Crystal record: Hf2Ta2NbC5 (I4/mmm)

The starting structure is that of TaC (Fm-3m), with 2/5 of the Ta replaced by Hf and 1/5 of the Ta replaced by Nb in one ordered arrangement.

Structure relaxed by r2SCAN in our DFT code. Relaxed separately: PBEsol (our DFT code) and the machine-learned potential SevenNet-l3i5.

Computing times, on virtual CPUs of a shared AMD EPYC server
Method | k-points | One run
r2SCAN (our DFT code) | 10×10×10 | 77 s on 1 CPU
r2SCAN (VASP) | 10×10×10 | not given
PBEsol (our DFT code) | 10×10×10 | 49 s on 1 CPU
r2SCAN+D3(BJ)-ATM (our DFT code) | 10×10×10 | 59 s on 1 CPU
HSE06 (our DFT code) | 10×10×10 | 38 s on 16 CPUs
HISS (our DFT code) | 10×10×10 | 35 s on 16 CPUs
SevenNet-l3i5 | n/a | under 1 s on 1 CPU
PBEsol+DMFT (w2dynamics) | 12×12×12 | not given
One run is the wall time to compute the 10-atom cell from scratch, at fixed geometry with those k-points, plus any analysis of its bands, orbitals and charges, which differs between methods. DMFT's k-points and times are for primitive cells, which can have fewer atoms, and one run covers its bands and all the iterations of its loop.

The formation energy's elemental references include diamond-cubic C. The density of states is a broadened average over interpolated bands, and can be 20% or more from the value at the Fermi level itself.

data_Hf2Ta2NbC5
_symmetry_space_group_name_H-M 'I4/mmm'
_symmetry_Int_Tables_number 139
_cell_length_a 3.206
_cell_length_b 3.206
_cell_length_c 22.617
_cell_angle_alpha 90
_cell_angle_beta 90
_cell_angle_gamma 90
loop_
_atom_site_label
_atom_site_fract_x
_atom_site_fract_y
_atom_site_fract_z
C1 0 0 0.1013
C2 0 0 0.2984
C3 0 0 0.5
Nb1 0 0 0
Hf1 0 0 0.3997
Ta1 0 0 0.1999

Property | r2SCAN | PBEsol | SevenNet-l3i5
Formation energy (eV/atom) | −0.900 | −0.812 | −0.782
Volume per atom (Å³) | 11.63 | 11.41 | 11.79
Bulk modulus (GPa) | n/a | 301 | 279
Density of states at E_F (states/eV per atom) | 0.28 | 0.29 | n/a
Shear modulus (GPa) | n/a | 219 | 165
Debye temperature from elasticity (K) | n/a | 606 | 532
Highest phonon at Γ (cm⁻¹) | n/a | 653 | 617

It has no band gap in r2SCAN, and the states at the Fermi level are mainly Ta d, C p and Nb d. It has none in HSE06 or HISS either. Dynamical mean-field theory (PBEsol+DMFT in w2dynamics; U = 3 eV and J = 0.48 eV on Nb d) describes the paramagnet at 600 K. Such results depend on U and J. The paramagnet is a Fermi liquid. It has a mass enhancement of 1.0 and no large unscreened d moment.

At 0 K, PBEsol finds no imaginary vibration at the zone centre.